Relaxed structures: HfCoGe

In HfCoGe, one Ge atom in 8 was replaced by Si or Ga. All runs used one cell of 24 atoms, in which the atoms and the lattice relaxed.

HfCoGe (P4/nmm), relaxed in PBEsol (our DFT code):
{"group": "P4/nmm", "origin": 2, "cell": {"a": 3.765, "c": 6.329}, "sites": [["Co", "2a", 0.25, 0.75, 0], ["Ge", "2c", 0.25, 0.25, 0.7661], ["Hf", "2c", 0.25, 0.25, 0.3218]]}

HfCoGe (P4/nmm), relaxed in BEEF-vdW (VASP):
{"group": "P4/nmm", "origin": 2, "cell": {"a": 3.815, "c": 6.402}, "sites": [["Co", "2a", 0.25, 0.75, 0], ["Ge", "2c", 0.25, 0.25, 0.764], ["Hf", "2c", 0.25, 0.25, 0.3215]]}

HfCoGe (P4/nmm), relaxed in HSE06 (our DFT code):
{"group": "P4/nmm", "origin": 2, "cell": {"a": 3.789, "c": 6.337}, "sites": [["Co", "2a", 0.25, 0.75, 0], ["Ge", "2c", 0.25, 0.25, 0.7697], ["Hf", "2c", 0.25, 0.25, 0.3203]]}

HfCoGe (P4/nmm), relaxed in HISS (our DFT code):
{"group": "P4/nmm", "origin": 2, "cell": {"a": 3.782, "c": 6.29}, "sites": [["Co", "2a", 0.25, 0.75, 0], ["Ge", "2c", 0.25, 0.25, 0.7709], ["Hf", "2c", 0.25, 0.25, 0.3197]]}

Si substituting for Ge in HfCoGe (P4/nmm), 1 in 8, relaxed in r2SCAN (our DFT code):
{"group": "I4mm", "cell": {"a": 7.551, "c": 12.703}, "sites": [["Co", "8d", 0, 0.248, 0.4988], ["Co", "8d", 0, 0.2494, 0.9995], ["Ge", "2a", 0, 0, 0.8821], ["Ge", "4b", 0, 0.5, 0.3837], ["Ge", "8c", 0.2494, 0.2494, 0.1162], ["Hf", "2a", 0, 0, 0.165], ["Hf", "2a", 0, 0, 0.6594], ["Hf", "4b", 0, 0.5, 0.1604], ["Hf", "8c", 0.2471, 0.2471, 0.3391], ["Si", "2a", 0, 0, 0.391]]}

Si substituting for Ge in HfCoGe (P4/nmm), 1 in 8, relaxed in PBEsol (our DFT code):
{"group": "I4mm", "cell": {"a": 7.51, "c": 12.654}, "sites": [["Co", "8d", 0, 0.2483, 0.4989], ["Co", "8d", 0, 0.2493, 0.9995], ["Ge", "2a", 0, 0, 0.8817], ["Ge", "4b", 0, 0.5, 0.3833], ["Ge", "8c", 0.2494, 0.2494, 0.1166], ["Hf", "2a", 0, 0, 0.1654], ["Hf", "2a", 0, 0, 0.66], ["Hf", "4b", 0, 0.5, 0.161], ["Hf", "8c", 0.2474, 0.2474, 0.3386], ["Si", "2a", 0, 0, 0.3903]]}

Si substituting for Ge in HfCoGe (P4/nmm), 1 in 8, relaxed in BEEF-vdW (VASP):
{"group": "I4mm", "cell": {"a": 7.606, "c": 12.797}, "sites": [["Co", "8d", 0, 0.248, 0.4988], ["Co", "8d", 0, 0.2493, 0.9994], ["Ge", "2a", 0, 0, 0.8806], ["Ge", "4b", 0, 0.5, 0.3823], ["Ge", "8c", 0.2494, 0.2494, 0.1175], ["Hf", "2a", 0, 0, 0.166], ["Hf", "2a", 0, 0, 0.6599], ["Hf", "4b", 0, 0.5, 0.1609], ["Hf", "8c", 0.2469, 0.2469, 0.3387], ["Si", "2a", 0, 0, 0.3893]]}

Si substituting for Ge in HfCoGe (P4/nmm), 1 in 8, relaxed in HSE06 (our DFT code):
{"group": "I4mm", "cell": {"a": 7.558, "c": 12.668}, "sites": [["Co", "8d", 0, 0.2475, 0.4986], ["Co", "8d", 0, 0.2495, 0.9993], ["Ge", "2a", 0, 0, 0.8841], ["Ge", "4b", 0, 0.5, 0.3852], ["Ge", "8c", 0.2494, 0.2494, 0.115], ["Hf", "2a", 0, 0, 0.1644], ["Hf", "2a", 0, 0, 0.6595], ["Hf", "4b", 0, 0.5, 0.1601], ["Hf", "8c", 0.2473, 0.2473, 0.3394], ["Si", "2a", 0, 0, 0.3922]]}

Ga substituting for Ge in HfCoGe (P4/nmm), 1 in 8, relaxed in r2SCAN (our DFT code):
{"group": "I4mm", "cell": {"a": 7.587, "c": 12.7}, "sites": [["Co", "8d", 0, 0.2499, 0.9997], ["Co", "8d", 0, 0.2509, 0.5], ["Ga", "2a", 0, 0, 0.3835], ["Ge", "2a", 0, 0, 0.8838], ["Ge", "4b", 0, 0.5, 0.3838], ["Ge", "8c", 0.2499, 0.2499, 0.6167], ["Hf", "2a", 0, 0, 0.1585], ["Hf", "2a", 0, 0, 0.6592], ["Hf", "4b", 0, 0.5, 0.1597], ["Hf", "8c", 0.2496, 0.2496, 0.3406]]}

Ga substituting for Ge in HfCoGe (P4/nmm), 1 in 8, relaxed in PBEsol (our DFT code):
{"group": "I4mm", "cell": {"a": 7.543, "c": 12.652}, "sites": [["Co", "8d", 0, 0.25, 0.9998], ["Co", "8d", 0, 0.2507, 0.5], ["Ga", "2a", 0, 0, 0.3827], ["Ge", "2a", 0, 0, 0.8836], ["Ge", "4b", 0, 0.5, 0.3834], ["Ge", "8c", 0.2498, 0.2498, 0.6171], ["Hf", "2a", 0, 0, 0.1589], ["Hf", "2a", 0, 0, 0.6601], ["Hf", "4b", 0, 0.5, 0.1604], ["Hf", "8c", 0.2498, 0.2498, 0.3399]]}

Ga substituting for Ge in HfCoGe (P4/nmm), 1 in 8, relaxed in BEEF-vdW (VASP):
{"group": "I4mm", "cell": {"a": 7.644, "c": 12.799}, "sites": [["Co", "8d", 0, 0.25, 0.9998], ["Co", "8d", 0, 0.2509, 0.5], ["Ga", "2a", 0, 0, 0.3819], ["Ge", "2a", 0, 0, 0.8826], ["Ge", "4b", 0, 0.5, 0.3823], ["Ge", "8c", 0.2498, 0.2498, 0.6181], ["Hf", "2a", 0, 0, 0.1587], ["Hf", "2a", 0, 0, 0.6599], ["Hf", "4b", 0, 0.5, 0.1603], ["Hf", "8c", 0.2499, 0.2499, 0.84]]}

Ga substituting for Ge in HfCoGe (P4/nmm), 1 in 8, relaxed in HSE06 (our DFT code):
{"group": "I4mm", "cell": {"a": 7.599, "c": 12.663}, "sites": [["Co", "8d", 0, 0.2496, 0.9992], ["Co", "8d", 0, 0.2514, 0.4996], ["Ga", "2a", 0, 0, 0.3855], ["Ge", "2a", 0, 0, 0.8857], ["Ge", "4b", 0, 0.5, 0.3857], ["Ge", "8c", 0.2498, 0.2498, 0.6157], ["Hf", "2a", 0, 0, 0.1578], ["Hf", "2a", 0, 0, 0.6586], ["Hf", "4b", 0, 0.5, 0.1595], ["Hf", "8c", 0.2495, 0.2495, 0.341]]}

Ga substituting for Ge in HfCoGe (P4/nmm), 1 in 8, relaxed in HISS (our DFT code):
{"group": "I4mm", "cell": {"a": 7.586, "c": 12.568}, "sites": [["Co", "8d", 0, 0.2496, 0.9994], ["Co", "8d", 0, 0.2518, 0.4999], ["Ga", "2a", 0, 0, 0.3862], ["Ge", "2a", 0, 0, 0.8858], ["Ge", "4b", 0, 0.5, 0.3861], ["Ge", "8c", 0.2498, 0.2498, 0.6148], ["Hf", "2a", 0, 0, 0.1576], ["Hf", "2a", 0, 0, 0.6578], ["Hf", "4b", 0, 0.5, 0.1593], ["Hf", "8c", 0.2494, 0.2494, 0.3414]]}
